Relaxed structures: MnB

In MnB, a fraction x of the Mn atoms was replaced by Fe. Every composition used one cell of 16 atoms with 8 of these sites, and the atoms and the lattice relaxed.

MnFeB2 (Pmc21), spin-polarized, relaxed in PBEsol (VASP):
{"group": "Pmc2_1", "cell": {"a": 2.946, "b": 4.025, "c": 5.347}, "sites": [["B", "2a", 0, 0.3669, 0.0347], ["B", "2b", 0.5, 0.131, 0.966], ["Fe", "2a", 0, 0.1312, 0.677], ["Mn", "2b", 0.5, 0.373, 0.3222]]}
